NbTi5C6 (P-3m1)

NbTi5C6 was modelled from ZrTi5C6 (P-3m1; itself made from TiC by substitution) by replacing Zr by Nb.

Our DFT code relaxed the cell in r2SCAN, with our DFT code's soft PAW datasets, plane waves to 500 eV, Gaussian smearing of 0.1 eV. A copy was also relaxed with PBEsol (our DFT code).

Computing times, on virtual CPUs of a shared AMD EPYC server
Method | k-points | One run
r2SCAN (our DFT code) | 13×13×2 | 40 s on 1 CPU
PBEsol (our DFT code) | 13×13×2 | 26 s on 1 CPU
MS-B86bl (VASP) | 13×13×2 | not given
SCAN (VASP) | 13×13×2 | not given
HSE06 (our DFT code) | 12×12×2 | 41 s on 6 CPUs
HSEsol (our DFT code) | 12×12×2 | 68 s on 6 CPUs
One run is the wall time to compute the 12-atom cell from scratch, at fixed geometry with those k-points, plus any analysis of its bands, orbitals and charges, which differs between methods.

The formation energy's elemental references include diamond-cubic C. The resistivity is only the part that phonons cause in a perfect, ordered crystal, by the Boltzmann equation with harmonic phonons and no thermal expansion. In tests, half of 74 compounds measured 1.1 to 2 times r2SCAN's value, or 1.2 to 2.1 times PBEsol's, in part from their defects. A quarter measured more, carbides often several times as much, and a few about a third less than was computed. The mean over directions is the inverse of the mean conductivity, and is near a polycrystal's value.

{"space_group": "P-3m1 (No. 164)", "abc_angstrom": [3.083, 3.083, 15.068], "angles": [90, 90, 120], "sites": [["C", "2d", 0.6667, 0.3333, 0.0866], ["C", "2c", 0, 0, 0.2519], ["C", "2d", 0.3333, 0.6667, 0.4173], ["Ti", "2d", 0.3333, 0.6667, 0.1708], ["Ti", "2d", 0.6667, 0.3333, 0.3354], ["Ti", "1b", 0, 0, 0.5], ["Nb", "1a", 0, 0, 0]]}

Property | Method and value
Formation energy (eV/atom) | r2SCAN gives −0.999, PBEsol gives −0.890
Volume per atom (Å³) | r2SCAN gives 10.33, PBEsol gives 10.09
Resistivity from phonons at 300 K (mean over directions), in μΩ cm | r2SCAN gives 24.9, PBEsol gives 24.0
Bulk modulus (GPa) | PBEsol gives 276

It has no band gap in r2SCAN, and the states at the Fermi level are mainly Ti d and C p. It has none in HSE06 or HSEsol either. The tight-binding model GFN1-xTB disagrees on the volume per atom, giving 9.34 Å³.

At 0 K, r2SCAN finds no imaginary vibration in a supercell of 600 atoms.